Relaxed structures: Nb2RuSi2

One point defect at a time was put into Nb2RuSi2: Si-on-Nb antisite; H interstitial. The perfect cell has 30 atoms. Its lattice was held, and the atoms relaxed.

Nb2RuSi2 (C2/m), relaxed in r2SCAN:
{"group": "C2/m", "cell": {"a": 8.61, "b": 8.61, "c": 4.082, "beta": 90.0}, "sites": [["Nb", "4g", 0, 0.1598, 0], ["Nb", "4i", 0.1596, 0.5, 0.9999], ["Ru", "4f", 0.25, 0.25, 0.5], ["Si", "4h", 0, 0.361, 0.5], ["Si", "4i", 0.139, 0, 0.5001]]}

Nb2RuSi2 (started in C2/m), relaxed in PBEsol:
{"group": "Cmmm", "cell": {"a": 8.583, "b": 8.583, "c": 4.05}, "sites": [["Nb", "4g", 0.1602, 0, 0], ["Nb", "4i", 0, 0.3401, 0], ["Ru", "4f", 0.25, 0.25, 0.5], ["Si", "4h", 0.1392, 0.5, 0.5], ["Si", "4j", 0, 0.1392, 0.5]]}

Nb2RuSi2 (C2/m), relaxed in r2SCAN+rVV10:
{"group": "C2/m", "cell": {"a": 8.596, "b": 8.596, "c": 4.071, "beta": 90.0}, "sites": [["Nb", "4g", 0, 0.16, 0], ["Nb", "4i", 0.1599, 0.5, 0.9998], ["Ru", "4f", 0.25, 0.25, 0.5], ["Si", "4h", 0, 0.3612, 0.5], ["Si", "4i", 0.1388, 0, 0.5002]]}

A neutral Si-on-Nb antisite in Nb2RuSi2 (C2/m), 30-atom cell, relaxed in r2SCAN:
30
Lattice="6.088 0 4.0824 0 6.088 4.0824 -6.088 -6.088 4.0824" pbc="T T T"
Ru 0.013 -0.012 2.086
Nb 1.02 -2.121 4.083
Nb -2.085 -1.122 4.073
Nb 4.078 -0.976 4.084
Nb 2.097 0.977 4.083
Nb -1.004 2.004 4.066
Nb 0.995 3.991 4.082
Ru -2.945 2.989 5.997
Si -5.192 -3.861 6.099
Si 0.923 -3.886 6.145
Si -0.792 -2.255 6.111
Si -3.921 -0.947 6.075
Si 2.211 -0.94 6.132
Ru -0.009 -0.031 6.074
Si -2.238 0.767 6.104
Si 3.901 0.818 6.069
Si 0.883 2.163 6.114
Ru 3.062 3.027 6.133
Si -0.786 3.868 6.109
Si 5.257 3.867 6.145
Si 2.205 5.232 6.147
Si -2.182 -5.25 6.18
Ru -2.966 -3.075 6.212
Nb 2.088 0.885 8.141
Nb -0.949 1.994 8.146
Nb -0.855 -3.907 8.182
Si 0.375 -1.192 8.151
Nb -2.198 -0.978 8.165
Nb -4.049 0.968 8.173
Ru -0.003 -0.011 10.204

A neutral Si-on-Nb antisite in Nb2RuSi2 (C2/m), 30-atom cell, relaxed in PBEsol:
30
Lattice="6.0694 0 4.0498 0 6.0694 4.0498 -6.0694 -6.0694 4.0498" pbc="T T T"
Ru 0.013 -0.008 2.064
Nb 1.015 -2.106 4.047
Nb -2.078 -1.107 4.035
Nb 2.085 0.979 4.049
Nb -0.997 1.998 4.033
Nb 4.063 -0.974 4.053
Nb 0.995 3.984 4.052
Ru -2.94 2.978 5.947
Si -5.178 -3.849 6.047
Si -0.803 -2.244 6.047
Si -3.905 -0.944 6.031
Ru -0.007 -0.032 6.027
Si 3.886 0.818 6.023
Si -2.171 -5.235 6.128
Si 0.916 -3.871 6.099
Si 2.201 -0.939 6.082
Si -2.225 0.766 6.056
Si 0.875 2.155 6.066
Ru 3.047 3.018 6.086
Si -0.789 3.861 6.061
Si 5.232 3.858 6.106
Si 2.198 5.217 6.096
Ru -2.963 -3.068 6.161
Nb -0.864 -3.9 8.115
Si 0.408 -1.24 8.087
Nb -2.173 -0.98 8.103
Nb 2.072 0.896 8.079
Nb -4.027 0.963 8.106
Nb -0.951 1.991 8.082
Ru 0.003 -0.01 10.125

A neutral H interstitial in Nb2RuSi2 (C2/m), 30-atom cell, relaxed in r2SCAN:
31
Lattice="6.088 0 4.0824 0 6.088 4.0824 -6.088 -6.088 4.0824" pbc="T T T"
Ru 0.002 0.004 2.094
Nb 0.986 -2.076 4.082
Nb -2.078 -0.981 4.085
Nb 4.024 -0.975 4.083
H 0.001 0.003 4.083
Nb 2.081 0.988 4.08
Nb -0.984 2.083 4.083
Nb 0.979 4.025 4.083
Si -2.196 -5.239 6.123
Si -5.24 -3.874 6.117
Si 0.845 -3.888 6.127
Ru -3.043 -3.041 6.123
Ru 3.042 -3.043 6.124
Si -0.845 -2.207 6.131
Si -3.89 -0.842 6.124
Si 2.209 -0.844 6.127
Ru 0.001 0.003 6.071
Si -2.209 0.849 6.131
Si 3.882 0.851 6.12
Si 0.85 2.21 6.128
Ru 3.048 3.05 6.123
Si -0.848 3.885 6.12
Si 2.211 5.246 6.117
Nb -0.978 -4.019 8.169
Nb 0.98 -2.062 8.161
Nb -2.067 -0.973 8.161
Nb -4.019 0.979 8.169
Nb 2.067 0.982 8.164
Nb -0.976 2.069 8.164
Si -0.842 -2.193 10.203
Ru 0.001 0.003 10.206

A neutral H interstitial in Nb2RuSi2 (C2/m), 30-atom cell, relaxed in PBEsol:
31
Lattice="6.0694 0 4.0498 0 6.0694 4.0498 -6.0694 -6.0694 4.0498" pbc="T T T"
Ru 0.002 0.004 2.073
Nb 2.073 0.988 4.047
Nb -0.983 2.075 4.049
Nb 0.986 -2.068 4.051
Nb -2.07 -0.981 4.052
Nb 4.014 -0.975 4.05
H 0.001 0.003 4.051
Nb 0.979 4.015 4.051
Ru 0.001 0.003 6.026
Si -2.188 -5.222 6.073
Si -5.223 -3.865 6.067
Si 0.844 -3.878 6.079
Ru -3.033 -3.031 6.074
Ru 3.033 -3.033 6.075
Si -0.844 -2.198 6.082
Si -3.879 -0.841 6.076
Si 2.2 -0.842 6.078
Si -2.2 0.848 6.081
Si 3.872 0.849 6.071
Si 0.849 2.202 6.079
Ru 3.038 3.04 6.075
Si -0.846 3.875 6.071
Si 2.202 5.228 6.068
Nb -0.978 -4.008 8.103
Nb 0.98 -2.054 8.096
Nb -2.059 -0.972 8.096
Nb -4.008 0.979 8.103
Nb 2.058 0.982 8.099
Nb -0.976 2.061 8.099
Si -0.841 -2.185 10.121
Ru 0.001 0.003 10.124

A neutral H interstitial in Nb2RuSi2 (C2/m), 30-atom cell, relaxed in r2SCAN+rVV10:
{"group": "P-1", "cell": {"a": 7.316, "b": 7.316, "c": 9.512, "alpha": 72.97, "beta": 72.97, "gamma": 71.96}, "sites": [["H", "1e", 0.5, 0.5, 0], ["Nb", "2i", 0.0057, 0.8276, 0.8334], ["Nb", "2i", 0.0533, 0.5531, 0.6076], ["Nb", "2i", 0.2782, 0.7817, 0.0598], ["Nb", "2i", 0.3265, 0.506, 0.8319], ["Nb", "2i", 0.3398, 0.1608, 0.4997], ["Nb", "2i", 0.3869, 0.8869, 0.2739], ["Ru", "1b", 0, 0, 0.5], ["Ru", "1h", 0.5, 0.5, 0.5], ["Ru", "2i", 0.1665, 0.1666, 0.833], ["Ru", "2i", 0.3375, 0.3376, 0.1626], ["Si", "2i", 0.0277, 0.8053, 0.3338], ["Si", "2i", 0.045, 0.5467, 0.0924], ["Si", "2i", 0.2869, 0.7872, 0.574], ["Si", "2i", 0.3043, 0.5286, 0.3346], ["Si", "2i", 0.3611, 0.1377, 0.9997], ["Si", "2i", 0.379, 0.8808, 0.758]]}
